Relaxed structures: Y2O3

Shear strain was applied to Y2O3 between [11-20] and [0001]. The strain is the decrease of the right angle between them, in hundredths of a radian. Only the atoms relaxed in the strained cells.

Y2O3 (P-3m1), +1.5% shear strain between [11-20] and [0001], relaxed in PBEsol (VASP):
{"group": "P-1", "cell": {"a": 3.637, "b": 3.637, "c": 5.783, "alpha": 90.43, "beta": 90.43, "gamma": 120.0}, "sites": [["O", "1a", 0, 0, 0], ["O", "2i", 0.3337, 0.6671, 0.6466], ["Y", "2i", 0.3305, 0.6638, 0.2488]]}

Y2O3 (P-3m1), +3% shear strain between [11-20] and [0001], relaxed in PBEsol (VASP):
{"group": "P-1", "cell": {"a": 3.637, "b": 3.637, "c": 5.784, "alpha": 90.86, "beta": 90.86, "gamma": 119.99}, "sites": [["O", "1a", 0, 0, 0], ["O", "2i", 0.3341, 0.6675, 0.6465], ["Y", "2i", 0.3277, 0.6609, 0.2489]]}

Y2O3 (P-3m1), +4.5% shear strain between [11-20] and [0001], relaxed in PBEsol (VASP):
{"group": "P-1", "cell": {"a": 3.637, "b": 3.637, "c": 5.784, "alpha": 91.29, "beta": 91.29, "gamma": 119.99}, "sites": [["O", "1a", 0, 0, 0], ["O", "2i", 0.3345, 0.6679, 0.6465], ["Y", "2i", 0.325, 0.658, 0.2491]]}
